Computed properties of TaSn3S5Te3 (P3m1)

This crystal was built from TaW3S5Te3 (P3m1; itself made from WS2 by substitution) by replacing W by Sn.

r2SCAN+D3(BJ): meta-GGA DFT (VASP), gave the structure
HSE06+D3(BJ): hybrid DFT (VASP), at the r2SCAN+D3(BJ) geometry

Computing times, on virtual CPUs of a shared Intel Xeon server
Method | k-points | One run
r2SCAN+D3(BJ) (VASP) | 12×12×1 | 3.8 min on 4 CPUs
SCAN+rVV10 (VASP) | 12×12×1 | 6.6 min on 12 CPUs
HSE06+D3(BJ) (VASP) | 12×12×1 | 41 min on 16 CPUs
One run is the wall time to compute the 12-atom cell from scratch, at fixed geometry with those k-points, plus any analysis of its bands, orbitals and charges, which differs between methods. HSE06+D3(BJ) (VASP) takes its exact exchange from every second k-point along each axis.

A machine-learned potential finds that this structure, once disturbed, distorts and gains at least 63 meV per atom. The formation energy's elemental references include the S8 molecule. HSE06+D3(BJ) tends to make a metal's bands too wide and its moments too large, so a GGA is often nearer to measurement. The density of states is a broadened average over interpolated bands, and can be 20% or more from the value at the Fermi level itself.

Property | r2SCAN+D3(BJ) | HSE06+D3(BJ)
Formation energy (eV/atom) | −0.319 | n/a
Volume per atom (Å³) | 24.63 | n/a
Density of states within 0.4 eV of E_F (states/eV per atom) | 0.55 | 0.46

It has no band gap in r2SCAN+D3(BJ), and the states at the Fermi level are mainly Te p and Ta d. It has none in HSE06+D3(BJ) either.

data_TaSn3S5Te3
_symmetry_space_group_name_H-M 'P3m1'
_symmetry_Int_Tables_number 156
_cell_length_a 3.487
_cell_length_b 3.487
_cell_length_c 28.06
_cell_angle_alpha 90
_cell_angle_beta 90
_cell_angle_gamma 120
loop_
_atom_site_label
_atom_site_fract_x
_atom_site_fract_y
_atom_site_fract_z
S1 0 0 0.32
S2 0 0 0.427
S3 0.3333 0.6667 0.2127
S4 0 0 0.7941
S5 0.3333 0.6667 0.6866
Te1 0.3333 0.6667 0.0599
Te2 0.3333 0.6667 0.5404
Te3 0 0 0.9478
Ta1 0.3333 0.6667 0.3733
Sn1 0 0 0.1577
Sn2 0 0 0.6312
Sn3 0.3333 0.6667 0.8493